Crystal record: Sn2PbHgSeTe3 (Amm2)

This crystal was built from Pb3HgSeTe3 (Amm2; itself made from PbTe by substitution) by replacing 66.7% of the Pb by Sn in an ordered pattern.

How was it computed?
Structure relaxed by PBEsol in the program VASP. Relaxed separately: the machine-learned potential SevenNet-0.

Computing times, on virtual CPUs of a shared server
Method | k-points | One run
PBEsol (VASP) | 6×4×4 | 3.6 min on 1 CPU
SevenNet-0 | n/a | 1.1 s on 1 CPU
One run is the wall time to compute the 8-atom cell from scratch, at fixed geometry with those k-points, plus any analysis of its bands, orbitals and charges, which differs between methods.

Where are the atoms?
The crystal is orthorhombic, Amm2 (No. 38), with a = 4.470 Å, b = 11.960 Å, c = 9.061 Å. Its sites are Se 2a (0, 0, 0.485); Te 2a (0, 0, 0.008), 4e (1/2, 0.2675, 0.221); Hg 2b (1/2, 0, 0.806); Sn 4d (0, 0.2394, 0.491); Pb 2b (1/2, 0, 0.278). Sn has 1 Se at 2.86 and 5 Te at 3.05 to 3.33 Å; Hg has 4 Te at 2.89 Å.

What does the calculation predict?
Property | Method and value
Formation energy (eV/atom) | PBEsol gives −0.267, SevenNet-0 gives −0.304
Volume per atom (Å³) | PBEsol gives 30.27, SevenNet-0 gives 32.30

It has no band gap in PBEsol.

What is known of its stability?
At 0 K, SevenNet-0 finds it unstable, with imaginary vibration at the zone centre (down to 32i cm⁻¹).